Relaxed structures: ThTlInF6

Biaxial strain was applied to ThTlInF6 in the (0001) plane. Positive strain is tensile. The atoms and the rest of the lattice relaxed, so that the only stress is the imposed one.

ThTlInF6 (P-6), relaxed in HSE06:
{"group": "P-6", "cell": {"a": 6.947, "c": 3.852}, "sites": [["F", "3j", 0.4458, 0.1193, 0], ["F", "3k", 0.3432, 0.3399, 0.5], ["In", "1a", 0, 0, 0], ["Th", "1f", "2/3", "1/3", 0.5], ["Tl", "1c", "1/3", "2/3", 0]]}

ThTlInF6 (P-6), -1.5% biaxial strain in the (0001) plane, relaxed in r2SCAN:
{"group": "P-6", "cell": {"a": 6.751, "c": 3.875}, "sites": [["F", "3j", 0.4406, 0.1157, 0], ["F", "3k", 0.0069, 0.6659, 0.5], ["In", "1a", 0, 0, 0], ["Th", "1f", "2/3", "1/3", 0.5], ["Tl", "1c", "1/3", "2/3", 0]]}

ThTlInF6 (P-6), -1.5% biaxial strain in the (0001) plane, relaxed in PBEsol:
{"group": "P-6", "cell": {"a": 6.71, "c": 3.848}, "sites": [["F", "3j", 0.4408, 0.1148, 0], ["F", "3k", 0.0065, 0.6675, 0.5], ["In", "1a", 0, 0, 0], ["Th", "1f", "2/3", "1/3", 0.5], ["Tl", "1c", "1/3", "2/3", 0]]}

ThTlInF6 (P-6), -1.5% biaxial strain in the (0001) plane, relaxed in HSE06:
{"group": "P-6", "cell": {"a": 6.844, "c": 3.881}, "sites": [["F", "3j", 0.4442, 0.118, 0], ["F", "3k", 0.0003, 0.6604, 0.5], ["In", "1a", 0, 0, 0], ["Th", "1f", "2/3", "1/3", 0.5], ["Tl", "1c", "1/3", "2/3", 0]]}

ThTlInF6 (P-6), +1.5% biaxial strain in the (0001) plane, relaxed in r2SCAN:
{"group": "P-6", "cell": {"a": 6.956, "c": 3.813}, "sites": [["F", "3j", 0.4434, 0.1177, 0], ["F", "3k", 0.3414, 0.3411, 0.5], ["In", "1a", 0, 0, 0], ["Th", "1f", "2/3", "1/3", 0.5], ["Tl", "1c", "1/3", "2/3", 0]]}

ThTlInF6 (P-6), +1.5% biaxial strain in the (0001) plane, relaxed in PBEsol:
{"group": "P-6", "cell": {"a": 6.915, "c": 3.784}, "sites": [["F", "3j", 0.4437, 0.1167, 0], ["F", "3k", 0.3398, 0.3391, 0.5], ["In", "1a", 0, 0, 0], ["Th", "1f", "2/3", "1/3", 0.5], ["Tl", "1c", "1/3", "2/3", 0]]}

ThTlInF6 (P-6), +1.5% biaxial strain in the (0001) plane, relaxed in HSE06:
{"group": "P-6", "cell": {"a": 7.052, "c": 3.828}, "sites": [["F", "3j", 0.4474, 0.1211, 0], ["F", "3k", 0.3472, 0.3406, 0.5], ["In", "1a", 0, 0, 0], ["Th", "1f", "2/3", "1/3", 0.5], ["Tl", "1c", "1/3", "2/3", 0]]}

ThTlInF6 (P-6), +3% biaxial strain in the (0001) plane, relaxed in r2SCAN:
{"group": "P-6", "cell": {"a": 7.059, "c": 3.788}, "sites": [["F", "3j", 0.445, 0.1192, 0], ["F", "3k", 0.3451, 0.3415, 0.5], ["In", "1a", 0, 0, 0], ["Th", "1f", "2/3", "1/3", 0.5], ["Tl", "1c", "1/3", "2/3", 0]]}

ThTlInF6 (P-6), +3% biaxial strain in the (0001) plane, relaxed in PBEsol:
{"group": "P-6", "cell": {"a": 7.017, "c": 3.759}, "sites": [["F", "3j", 0.4454, 0.1181, 0], ["F", "3k", 0.3433, 0.3392, 0.5], ["In", "1a", 0, 0, 0], ["Th", "1f", "2/3", "1/3", 0.5], ["Tl", "1c", "1/3", "2/3", 0]]}

ThTlInF6 (P-6), +3% biaxial strain in the (0001) plane, relaxed in HSE06:
{"group": "P-6", "cell": {"a": 7.157, "c": 3.807}, "sites": [["F", "3j", 0.4496, 0.1227, 0], ["F", "3k", 0.3504, 0.3401, 0.5], ["In", "1a", 0, 0, 0], ["Th", "1f", "2/3", "1/3", 0.5], ["Tl", "1c", "1/3", "2/3", 0]]}

ThTlInF6 (P-6), +3% biaxial strain in the (0001) plane, other dimensions held, relaxed in r2SCAN:
{"group": "P-6", "cell": {"a": 7.059, "c": 3.842}, "sites": [["F", "3j", 0.4455, 0.1206, 0], ["F", "3k", 0.3468, 0.3427, 0.5], ["In", "1a", 0, 0, 0], ["Th", "1f", "2/3", "1/3", 0.5], ["Tl", "1c", "1/3", "2/3", 0]]}

ThTlInF6 (P-6), +3% biaxial strain in the (0001) plane, other dimensions held, relaxed in PBEsol:
{"group": "P-6", "cell": {"a": 7.017, "c": 3.814}, "sites": [["F", "3j", 0.446, 0.1195, 0], ["F", "3k", 0.3449, 0.3401, 0.5], ["In", "1a", 0, 0, 0], ["Th", "1f", "2/3", "1/3", 0.5], ["Tl", "1c", "1/3", "2/3", 0]]}

ThTlInF6 (P-6), +3% biaxial strain in the (0001) plane, other dimensions held, relaxed in HSE06:
{"group": "P-6", "cell": {"a": 7.157, "c": 3.853}, "sites": [["F", "3j", 0.4496, 0.124, 0], ["F", "3k", 0.3522, 0.3417, 0.5], ["In", "1a", 0, 0, 0], ["Th", "1f", "2/3", "1/3", 0.5], ["Tl", "1c", "1/3", "2/3", 0]]}
